Relaxed structures: Pt2SSe2Te

One point defect at a time was put into Pt2SSe2Te: Pt vacancy (next to 6 Se); Pt vacancy (next to 3 S and 3 Te). The perfect cell has 24 atoms. Its lattice was held, and the atoms relaxed.

Pt2SSe2Te (P3m1), relaxed in r2SCAN+D3(BJ) (VASP):
{"group": "P3m1", "cell": {"a": 3.772, "c": 10.267}, "sites": [["Pt", "1b", "1/3", "2/3", 0.5206], ["Pt", "1b", "1/3", "2/3", 0.9877], ["S", "1a", 0, 0, 0.6362], ["Se", "1a", 0, 0, 0.1114], ["Se", "1c", "2/3", "1/3", 0.8633], ["Te", "1c", "2/3", "1/3", 0.3807]]}

Pt2SSe2Te (P3m1), relaxed in optB88-vdW (CP2K):
{"group": "P3m1", "cell": {"a": 3.832, "c": 10.574}, "sites": [["Pt", "1b", "1/3", "2/3", 0.5232], ["Pt", "1b", "1/3", "2/3", 0.9865], ["S", "1a", 0, 0, 0.6365], ["Se", "1a", 0, 0, 0.1098], ["Se", "1c", "2/3", "1/3", 0.8628], ["Te", "1c", "2/3", "1/3", 0.3812]]}

A neutral Pt vacancy (next to 6 Se) in Pt2SSe2Te (P3m1), 24-atom cell, relaxed in r2SCAN+D3(BJ) (VASP):
23
Lattice="3.7724 -6.534 0 -7.5448 0 0 0 0 -10.2671" pbc="T T T"
Pt -3.723 -4.39 -10.182
Pt 0.055 -4.396 -10.169
Pt -5.601 -1.125 -10.169
Se 1.951 -5.616 -9.053
Se -3.596 -2.157 -9.053
Se -1.849 -5.472 -8.896
Se 0.335 -2.377 -8.649
S 1.574 -3.092 -6.808
S -3.787 -6.463 -6.471
S -0.048 -6.512 -6.5
S -1.96 -3.298 -6.471
Pt -3.735 -4.383 -5.302
Pt -0.086 -4.344 -5.304
Pt -1.932 -1.068 -5.333
Pt -5.718 -1.029 -5.304
Te 1.876 -5.4 -3.933
Te -3.821 -2.2 -3.933
Te -0.057 -2.151 -3.872
Te -1.842 -5.476 -3.598
Se -0.196 -6.426 -1.369
Se -5.608 -3.302 -1.185
Se -1.842 -3.159 -1.037
Se -0.077 -0.101 -1.037

A neutral Pt vacancy (next to 6 Se) in Pt2SSe2Te (P3m1), 24-atom cell, relaxed in PBE+D3(BJ) (VASP) (doubtful: it relaxed to a cell whose proportions differ from the given one's by over 8%):
23
Lattice="3.8066 -6.5933 0 -7.6132 0 0 0 0 -9.5876" pbc="T T T"
Pt -3.789 -4.411 -9.527
Pt 0.031 -4.417 -9.52
Pt -5.681 -1.123 -9.52
Se 1.93 -5.566 -8.33
Se -1.899 -5.503 -8.255
Se -3.736 -2.194 -8.33
Se 0.267 -2.358 -8.096
S 1.642 -3.152 -6.366
S -0.034 -6.579 -6.111
S -3.802 -6.532 -6.091
S -1.959 -3.34 -6.091
Pt -0.058 -4.389 -4.952
Pt -5.75 -1.061 -4.952
Pt -1.932 -1.088 -4.976
Pt -3.761 -4.428 -4.947
Te 1.91 -5.456 -3.586
Te -3.842 -2.231 -3.586
Te -0.041 -2.18 -3.529
Te -1.836 -5.539 -3.279
Se -0.117 -6.531 -1.279
Se -5.673 -3.323 -1.205
Se -1.877 -3.241 -1.129
Se -0.04 -0.059 -1.129

A neutral Pt vacancy (next to 6 Se) in Pt2SSe2Te (P3m1), 24-atom cell, relaxed in optB88-vdW (CP2K):
23
Lattice="3.8323 -6.6377 0 -7.6646 0 0 0 0 -10.5737" pbc="T T T"
Pt -3.782 -4.46 -10.458
Pt 0.057 -4.465 -10.449
Pt -5.69 -1.144 -10.449
Se 1.981 -5.712 -9.311
Se -3.649 -2.187 -9.311
Se -1.874 -5.561 -9.143
Se 0.338 -2.414 -8.916
S 1.637 -3.163 -6.957
S -3.85 -6.572 -6.691
S -0.054 -6.612 -6.706
S -1.987 -3.345 -6.691
Pt -3.798 -4.451 -5.517
Pt -0.088 -4.409 -5.5
Pt -1.964 -1.084 -5.533
Pt -5.811 -1.046 -5.5
Te 1.908 -5.485 -4.067
Te -3.881 -2.237 -4.067
Te -0.061 -2.183 -4.003
Te -1.886 -5.554 -3.746
Se -0.204 -6.525 -1.379
Se -5.697 -3.354 -1.196
Se -1.87 -3.192 -1.014
Se -0.092 -0.112 -1.014

A neutral Pt vacancy (next to 3 S and 3 Te) in Pt2SSe2Te (P3m1), 24-atom cell, relaxed in r2SCAN+D3(BJ) (VASP):
{"group": "P3m1", "cell": {"a": 7.545, "c": 10.267}, "sites": [["Pt", "1a", 0, 0, 0.9858], ["Pt", "3d", 0.0022, 0.5011, 0.9863], ["Pt", "3d", 0.5017, 0.0034, 0.5223], ["S", "1b", "1/3", "2/3", 0.636], ["S", "3d", 0.3636, 0.1818, 0.6448], ["Se", "1b", "1/3", "2/3", 0.1322], ["Se", "1c", "2/3", "1/3", 0.8427], ["Se", "3d", 0.1685, 0.3371, 0.8644], ["Se", "3d", 0.3373, 0.1686, 0.1059], ["Te", "1c", "2/3", "1/3", 0.3805], ["Te", "3d", 0.1659, 0.3318, 0.3778]]}

A neutral Pt vacancy (next to 3 S and 3 Te) in Pt2SSe2Te (P3m1), 24-atom cell, relaxed in PBE+D3(BJ) (VASP) (doubtful: it relaxed to a cell whose proportions differ from the given one's by over 8%):
{"group": "P3m1", "cell": {"a": 7.613, "c": 9.588}, "sites": [["Pt", "1a", 0, 0, 0.9882], ["Pt", "3d", 0.0029, 0.5015, 0.9907], ["Pt", "3d", 0.5021, 0.0041, 0.5171], ["S", "1b", "1/3", "2/3", 0.6373], ["S", "3d", 0.3668, 0.1834, 0.6472], ["Se", "1b", "1/3", "2/3", 0.1496], ["Se", "1c", "2/3", "1/3", 0.8399], ["Se", "3d", 0.1696, 0.3392, 0.8606], ["Se", "3d", 0.3367, 0.1683, 0.1155], ["Te", "1c", "2/3", "1/3", 0.3636], ["Te", "3d", 0.1635, 0.3271, 0.3699]]}

A neutral Pt vacancy (next to 3 S and 3 Te) in Pt2SSe2Te (P3m1), 24-atom cell, relaxed in optB88-vdW (CP2K):
{"group": "P3m1", "cell": {"a": 7.665, "c": 10.574}, "sites": [["Pt", "1a", 0, 0, 0.9841], ["Pt", "3d", 0.0025, 0.5013, 0.9845], ["Pt", "3d", 0.502, 0.0041, 0.5259], ["S", "1b", "1/3", "2/3", 0.637], ["S", "3d", 0.3622, 0.1811, 0.6447], ["Se", "1b", "1/3", "2/3", 0.125], ["Se", "1c", "2/3", "1/3", 0.8456], ["Se", "3d", 0.1681, 0.3362, 0.8626], ["Se", "3d", 0.3368, 0.1684, 0.1044], ["Te", "1c", "2/3", "1/3", 0.3811], ["Te", "3d", 0.1642, 0.3283, 0.3809]]}
